Relaxed structures: HfTi3O8

In HfTi3O8, every Ti atom was replaced by Si, Zr or Sn. Each began in the structure of HfTi3O8, and the atoms and the lattice relaxed within its symmetry.

HfSi3O8 (C222), relaxed in r2SCAN:
{"group": "C222", "cell": {"a": 5.101, "b": 9.012, "c": 5.134}, "sites": [["Hf", "2a", 0, 0, 0], ["O", "4g", 0, 0.2266, 0], ["O", "4h", 0, 0.285, 0.5], ["O", "8l", 0.2342, 0.4466, 0.7278], ["Si", "2c", 0, 0.5, 0.5], ["Si", "4k", 0.25, 0.25, 0.7363]]}

HfSn3O8 (C222), held on the lattice of HfTi3O8, relaxed in r2SCAN:
{"group": "C222", "cell": {"a": 5.409, "b": 9.873, "c": 5.416}, "sites": [["Hf", "2a", 0, 0, 0], ["O", "4g", 0, 0.2103, 0], ["O", "4h", 0, 0.2915, 0.5], ["O", "8l", 0.2493, 0.4564, 0.7483], ["Sn", "2c", 0, 0.5, 0.5], ["Sn", "4k", 0.25, 0.25, 0.7489]]}
